Relaxed structures: TaNi

Biaxial strain was applied to TaNi in the (001) plane. Positive strain is tensile. The atoms and the rest of the lattice relaxed, so that the only stress is the imposed one.

TaNi (P4/nmm), relaxed in mBEEF (VASP):
{"group": "P4/nmm", "origin": 2, "cell": {"a": 3.115, "c": 5.728}, "sites": [["Ni", "2c", 0.25, 0.25, 0.385], ["Ta", "2c", 0.25, 0.25, 0.8407]]}

TaNi (P4/nmm), relaxed in r2SCAN+SOC (our DFT code):
{"group": "P4/nmm", "origin": 2, "cell": {"a": 3.139, "c": 5.779}, "sites": [["Ni", "2c", 0.25, 0.25, 0.3841], ["Ta", "2c", 0.25, 0.25, 0.8398]]}

TaNi (P4/nmm), relaxed in vdW-DF (SIESTA):
{"group": "P4/nmm", "origin": 2, "cell": {"a": 3.179, "c": 5.882}, "sites": [["Ni", "2c", 0.25, 0.25, 0.3845], ["Ta", "2c", 0.25, 0.25, 0.8418]]}

TaNi (P4/nmm), -0.75% biaxial strain in the (001) plane, relaxed in r2SCAN (our DFT code):
{"group": "P4/nmm", "origin": 2, "cell": {"a": 3.116, "c": 5.829}, "sites": [["Ni", "2c", 0.25, 0.25, 0.3852], ["Ta", "2c", 0.25, 0.25, 0.8395]]}

TaNi (P4/nmm), -0.75% biaxial strain in the (001) plane, relaxed in PBEsol (our DFT code):
{"group": "P4/nmm", "origin": 2, "cell": {"a": 3.105, "c": 5.799}, "sites": [["Ni", "2c", 0.25, 0.25, 0.3858], ["Ta", "2c", 0.25, 0.25, 0.8399]]}

TaNi (P4/nmm), -0.75% biaxial strain in the (001) plane, relaxed in LDA (VASP):
{"group": "P4/nmm", "origin": 2, "cell": {"a": 3.085, "c": 5.751}, "sites": [["Ni", "2c", 0.25, 0.25, 0.3865], ["Ta", "2c", 0.25, 0.25, 0.8391]]}

TaNi (P4/nmm), -0.75% biaxial strain in the (001) plane, relaxed in mBEEF (VASP):
{"group": "P4/nmm", "origin": 2, "cell": {"a": 3.092, "c": 5.773}, "sites": [["Ni", "2c", 0.25, 0.25, 0.3858], ["Ta", "2c", 0.25, 0.25, 0.8405]]}

TaNi (P4/nmm), -0.75% biaxial strain in the (001) plane, relaxed in r2SCAN+SOC (our DFT code):
{"group": "P4/nmm", "origin": 2, "cell": {"a": 3.116, "c": 5.825}, "sites": [["Ni", "2c", 0.25, 0.25, 0.385], ["Ta", "2c", 0.25, 0.25, 0.8396]]}

TaNi (P4/nmm), -0.75% biaxial strain in the (001) plane, relaxed in HSE06 (our DFT code):
{"group": "P4/nmm", "origin": 2, "cell": {"a": 3.119, "c": 5.813}, "sites": [["Ni", "2c", 0.25, 0.25, 0.3844], ["Ta", "2c", 0.25, 0.25, 0.8387]]}

TaNi (P4/nmm), +0.75% biaxial strain in the (001) plane, relaxed in r2SCAN (our DFT code):
{"group": "P4/nmm", "origin": 2, "cell": {"a": 3.164, "c": 5.738}, "sites": [["Ni", "2c", 0.25, 0.25, 0.3833], ["Ta", "2c", 0.25, 0.25, 0.84]]}

TaNi (P4/nmm), +0.75% biaxial strain in the (001) plane, relaxed in PBEsol (our DFT code):
{"group": "P4/nmm", "origin": 2, "cell": {"a": 3.152, "c": 5.707}, "sites": [["Ni", "2c", 0.25, 0.25, 0.3836], ["Ta", "2c", 0.25, 0.25, 0.8405]]}

TaNi (P4/nmm), +0.75% biaxial strain in the (001) plane, relaxed in LDA (VASP):
{"group": "P4/nmm", "origin": 2, "cell": {"a": 3.131, "c": 5.658}, "sites": [["Ni", "2c", 0.25, 0.25, 0.384], ["Ta", "2c", 0.25, 0.25, 0.8399]]}

TaNi (P4/nmm), +0.75% biaxial strain in the (001) plane, relaxed in mBEEF (VASP):
{"group": "P4/nmm", "origin": 2, "cell": {"a": 3.139, "c": 5.676}, "sites": [["Ni", "2c", 0.25, 0.25, 0.3825], ["Ta", "2c", 0.25, 0.25, 0.8413]]}

TaNi (P4/nmm), +0.75% biaxial strain in the (001) plane, relaxed in r2SCAN+SOC (our DFT code):
{"group": "P4/nmm", "origin": 2, "cell": {"a": 3.163, "c": 5.735}, "sites": [["Ni", "2c", 0.25, 0.25, 0.3831], ["Ta", "2c", 0.25, 0.25, 0.84]]}

TaNi (P4/nmm), +0.75% biaxial strain in the (001) plane, relaxed in HSE06 (our DFT code):
{"group": "P4/nmm", "origin": 2, "cell": {"a": 3.166, "c": 5.729}, "sites": [["Ni", "2c", 0.25, 0.25, 0.3832], ["Ta", "2c", 0.25, 0.25, 0.8389]]}

TaNi (P4/nmm), +1.5% biaxial strain in the (001) plane, relaxed in r2SCAN (our DFT code):
{"group": "P4/nmm", "origin": 2, "cell": {"a": 3.187, "c": 5.696}, "sites": [["Ni", "2c", 0.25, 0.25, 0.3824], ["Ta", "2c", 0.25, 0.25, 0.8402]]}

TaNi (P4/nmm), +1.5% biaxial strain in the (001) plane, relaxed in PBEsol (our DFT code):
{"group": "P4/nmm", "origin": 2, "cell": {"a": 3.175, "c": 5.664}, "sites": [["Ni", "2c", 0.25, 0.25, 0.3825], ["Ta", "2c", 0.25, 0.25, 0.8409]]}

TaNi (P4/nmm), +1.5% biaxial strain in the (001) plane, relaxed in LDA (VASP):
{"group": "P4/nmm", "origin": 2, "cell": {"a": 3.155, "c": 5.616}, "sites": [["Ni", "2c", 0.25, 0.25, 0.3829], ["Ta", "2c", 0.25, 0.25, 0.8403]]}

TaNi (P4/nmm), +1.5% biaxial strain in the (001) plane, relaxed in mBEEF (VASP):
{"group": "P4/nmm", "origin": 2, "cell": {"a": 3.162, "c": 5.632}, "sites": [["Ni", "2c", 0.25, 0.25, 0.3804], ["Ta", "2c", 0.25, 0.25, 0.8417]]}

TaNi (P4/nmm), +1.5% biaxial strain in the (001) plane, relaxed in r2SCAN+SOC (our DFT code):
{"group": "P4/nmm", "origin": 2, "cell": {"a": 3.186, "c": 5.693}, "sites": [["Ni", "2c", 0.25, 0.25, 0.3822], ["Ta", "2c", 0.25, 0.25, 0.8402]]}

TaNi (P4/nmm), +1.5% biaxial strain in the (001) plane, relaxed in HSE06 (our DFT code):
{"group": "P4/nmm", "origin": 2, "cell": {"a": 3.19, "c": 5.69}, "sites": [["Ni", "2c", 0.25, 0.25, 0.3826], ["Ta", "2c", 0.25, 0.25, 0.8391]]}

TaNi (P4/nmm), +1.5% biaxial strain in the (001) plane, relaxed in HISS (our DFT code):
{"group": "P4/nmm", "origin": 2, "cell": {"a": 3.178, "c": 5.678}, "sites": [["Ni", "2c", 0.25, 0.25, 0.3826], ["Ta", "2c", 0.25, 0.25, 0.8379]]}

TaNi (P4/nmm), +1.5% biaxial strain in the (001) plane, relaxed in vdW-DF (SIESTA):
{"group": "P4/nmm", "origin": 2, "cell": {"a": 3.227, "c": 5.795}, "sites": [["Ni", "2c", 0.25, 0.25, 0.3816], ["Ta", "2c", 0.25, 0.25, 0.8425]]}

TaNi (P4/nmm), +1.5% biaxial strain in the (001) plane, other dimensions held, relaxed in r2SCAN (our DFT code):
{"group": "P4/nmm", "origin": 2, "cell": {"a": 3.187, "c": 5.782}, "sites": [["Ni", "2c", 0.25, 0.25, 0.3825], ["Ta", "2c", 0.25, 0.25, 0.8399]]}

TaNi (P4/nmm), +1.5% biaxial strain in the (001) plane, other dimensions held, relaxed in PBEsol (our DFT code):
{"group": "P4/nmm", "origin": 2, "cell": {"a": 3.175, "c": 5.752}, "sites": [["Ni", "2c", 0.25, 0.25, 0.3829], ["Ta", "2c", 0.25, 0.25, 0.8404]]}

TaNi (P4/nmm), +1.5% biaxial strain in the (001) plane, other dimensions held, relaxed in LDA (VASP):
{"group": "P4/nmm", "origin": 2, "cell": {"a": 3.155, "c": 5.702}, "sites": [["Ni", "2c", 0.25, 0.25, 0.3834], ["Ta", "2c", 0.25, 0.25, 0.8397]]}

TaNi (P4/nmm), +1.5% biaxial strain in the (001) plane, other dimensions held, relaxed in mBEEF (VASP):
{"group": "P4/nmm", "origin": 2, "cell": {"a": 3.162, "c": 5.727}, "sites": [["Ni", "2c", 0.25, 0.25, 0.3813], ["Ta", "2c", 0.25, 0.25, 0.8413]]}

TaNi (P4/nmm), +1.5% biaxial strain in the (001) plane, other dimensions held, relaxed in r2SCAN+SOC (our DFT code):
{"group": "P4/nmm", "origin": 2, "cell": {"a": 3.186, "c": 5.779}, "sites": [["Ni", "2c", 0.25, 0.25, 0.3824], ["Ta", "2c", 0.25, 0.25, 0.8399]]}

TaNi (P4/nmm), +1.5% biaxial strain in the (001) plane, other dimensions held, relaxed in HSE06 (our DFT code):
{"group": "P4/nmm", "origin": 2, "cell": {"a": 3.19, "c": 5.769}, "sites": [["Ni", "2c", 0.25, 0.25, 0.3825], ["Ta", "2c", 0.25, 0.25, 0.8389]]}
